La3Fe5SiO14 (P3)

The starting structure is that of La3Ga5SiO14 (P3), with Ga replaced by Fe.

VASP relaxed the atoms and the lattice in PBE+U, with PBE PAW potentials (O, Si, Fe_pv, La), a 520 eV cutoff, Gaussian smearing of 0.05 eV, U = 5.3 eV on Fe d and 3×3×4 k-points along the computed cell's own vectors. r2SCAN was run once at that geometry, with no U, from the same starting spins. The spins are collinear and spin–orbit coupling is left out, so no moment has an orbital part. An atom's moment is the part within a sphere round it, so the atoms' moments needn't add up to the cell's. In a test, such moments on V to Ni lay typically 0.2 to 0.4 μB from measured ordered moments. In a test, a search of spin orders like the one below ended with antiparallel spins for three in four known antiferromagnets, and with parallel ones for seven in eight ferromagnets.

Computing times, on virtual CPUs of a shared server
Method | k-points | Work | Runs | Total CPU time
PBE+U (VASP) | 3×3×4 | 1 cell of 23 atoms, relaxed | 14 | 6.4 h
r2SCAN (VASP) | 3×3×4 | 1 cell of 23 atoms, fixed geometry | 1 | 71 min
A total includes any relaxation, mostly from another method's geometry, and further runs for band edges, spin states, other properties or references, whose cells and meshes can differ.

The PBE+U formation energy is against the pure elements, each relaxed by the same method but with no U on Fe. It includes the fitted corrections of Wang et al. (2021) that the Materials Project uses: −0.687 eV for each O and −2.256 eV for each Fe. In a test on known compounds, such values lay typically 0.05 eV per atom from measured enthalpies, and over 0.18 in one case of ten. It doesn't show whether the crystal is stable against other compounds.

Net spin moment of the 23-atom cell: PBE+U gives 5.00 μB, r2SCAN gives 5.00 μB
Formation energy: PBE+U gives −2.651 eV/atom
Volume: PBE+U gives 13.33 Å³ per atom

In PBE+U the state given has antiparallel spins that don't cancel, and a gap at the computed k-points. Its spins started with sizes of 5 μB on Fe. The crystal was first relaxed from a start with parallel spins, and two other patterns of signs were then tried at that geometry. The lower lay 103 meV per atom of Fe below the first state, so it was relaxed in its turn and is the one given. The first had parallel spins, with a net moment of 25.00 μB for this cell. An order that wasn't tried may lie lower. The relaxation kept the symmetry of the atoms and their starting spins. Any distortions of under 0.02 Å were then averaged out.

The crystal is trigonal, P3 (No. 143), with a = 8.253 Å, c = 5.199 Å. These and the sites are of the conventional cell, and the computed one has 23 atoms.

Element | Site | Position | Spin moment in PBE+U (μB) | Spin moment in r2SCAN (μB)
O | 1a | 0, 0, 0.2225 | 0.00 | 0.00
O | 1b | 1/3, 2/3, 0.8215 | −0.15 | −0.19
O | 3d | 0.3097, 0.4478, 0.3140 | −0.02 | −0.02
O | 3d | 0.2020, 0.1508, 0.6753 | 0.07 | 0.08
O | 3d | 0.5437, 0.1016, 0.7839 | 0.04 | 0.06
O | 3d | 0.4611, 0.1597, 0.2627 | 0.09 | 0.13
Si | 1a | 0, 0, 0.5370 | 0.01 | 0.01
Fe | 3d | 0.6633, 0.1013, 0.4760 | 4.24 | 4.03
Fe | 1c | 2/3, 1/3, 0.9982 | −4.24 | −4.02
Fe | 1b | 1/3, 2/3, 0.4613 | −4.13 | −3.87
La | 3d | 0.0846, 0.3355, 0.9747 | 0.02 | 0.02